Crystal record: BaSr2NiSi2O8 (P-3m1)

This crystal was modelled from BaCa2MgSi2O8 (P-3) by replacing Ca by Sr, then replacing Mg by Ni.

How was it computed?
Structure relaxed by HSE06 in our DFT code. Relaxed separately: r2SCAN (our DFT code).

Computing times, on virtual CPUs of a shared AMD EPYC server
Method | k-points | One run
HSE06 (our DFT code) | 5×5×3 | 78 s on 4 CPUs
r2SCAN (our DFT code) | 5×5×3 | 62 s on 1 CPU
r2SCAN+rVV10 (our DFT code) | 5×5×3 | 29 s on 1 CPU
CAM-B3LYP (our DFT code) | 3×3×2 | 90 s on 1 CPU
PBEsol+DMFT (w2dynamics) | 8×8×6 | not given
One run is the wall time to compute the 14-atom cell from scratch, at fixed geometry with those k-points, plus any analysis of its bands, orbitals and charges, which differs between methods. Semilocal runs correct the energies, forces and stresses of CAM-B3LYP (our DFT code) for a coarse k-mesh, and a single run's time leaves them out. DMFT's k-points and times are for primitive cells, which can have fewer atoms, and one run covers its bands and all the iterations of its loop.

Bulk BaSr2NiSi2O8 was computed with parallel spins. At its relaxed geometry under PBEsol, the lower of two antiparallel starts ends within 15 meV per magnetic atom, so the true order is left open.

Where are the atoms?
The crystal is trigonal (P-3m1). Its primitive cell in extended XYZ format, in Å:
14
Lattice="5.4872 0 0 -2.7436 4.752 0 0 0 7.008" pbc="T T T"
O 0 3.168 7.003
O 2.744 1.584 0.005
O 0 1.661 4.759
O 2.744 3.091 2.249
O 1.305 3.921 4.759
O 1.439 0.831 2.249
O -1.305 3.921 4.759
O 4.049 0.831 2.249
Ni 0 0 3.504
Si 0 3.168 5.406
Si 2.744 1.584 1.602
Sr 0 3.168 2.372
Sr 2.744 1.584 4.636
Ba 0 0 0

What does the calculation predict?
Band gap (eV): HSE06 gives 5.54, r2SCAN gives 3.07
Formation energy (eV/atom): HSE06 gives −2.875, r2SCAN gives −2.971
Spin moment per atom (μB): HSE06 gives 0.14, r2SCAN gives 0.14
Volume per atom (Å³): HSE06 gives 13.05, r2SCAN gives 13.02

CAM-B3LYP typically makes a semiconductor's gap 2.5 eV too wide. The hybrid CAM-B3LYP in our DFT code disagrees on the band gap, giving 8.78 eV. PBEsol in our DFT code disagrees on the band gap, giving 1.35 eV. The Bethe-Salpeter method HSE06+BSE in the program VASP has no result, as its attraction between an electron and a hole came out nearly as large as the gap, or larger. Dynamical mean-field theory (PBEsol+DMFT in w2dynamics; U = 8.9 eV and J = 0.93 eV on Ni d; a static U of 8 eV on O p) describes the paramagnet at 600 K. Such results depend on U and J, and a gap is typically 0.6 eV off. The paramagnet is an insulator, whose states are 65% Ni d just below the gap and 90% just above. It has a gap of about 6.6 eV and unscreened d moments of up to 1.9 μB.

What is known of its stability?
At 0 K, HSE06 finds no imaginary vibration at the zone centre, though the machine-learned potential MACE-MPA-0 finds it unstable, with imaginary vibration at the zone centre (down to 52i cm⁻¹).